Relaxed structures: Nb3Pt

In Nb3Pt, a fraction x of the Pt atoms was replaced by Au. Every composition used one cell of 8 atoms with 2 of these sites, and the atoms and the lattice relaxed.

Nb3Pt (Pm-3n), relaxed in MS1 (VASP):
{"group": "Pm-3n", "cell": {"a": 5.147}, "sites": [["Nb", "6c", 0, 0.5, 0.25], ["Pt", "2a", 0, 0, 0]]}

Nb6PtAu (Pm-3), relaxed in r2SCAN (VASP):
{"group": "Pm-3", "cell": {"a": 5.191}, "sites": [["Au", "1a", 0, 0, 0], ["Nb", "6f", 0, 0.5, 0.2542], ["Pt", "1b", 0.5, 0.5, 0.5]]}

Nb6PtAu (Pm-3), relaxed in PBEsol (VASP):
{"group": "Pm-3", "cell": {"a": 5.149}, "sites": [["Au", "1a", 0, 0, 0], ["Nb", "6f", 0, 0.5, 0.2541], ["Pt", "1b", 0.5, 0.5, 0.5]]}

Nb6PtAu (Pm-3), relaxed in LDA (GPAW):
{"group": "Pm-3", "cell": {"a": 5.114}, "sites": [["Au", "1a", 0, 0, 0], ["Nb", "6f", 0, 0.5, 0.2544], ["Pt", "1b", 0.5, 0.5, 0.5]]}

Nb6PtAu (Pm-3), relaxed in MS1 (VASP):
{"group": "Pm-3", "cell": {"a": 5.169}, "sites": [["Au", "1a", 0, 0, 0], ["Nb", "6f", 0, 0.5, 0.2541], ["Pt", "1b", 0.5, 0.5, 0.5]]}
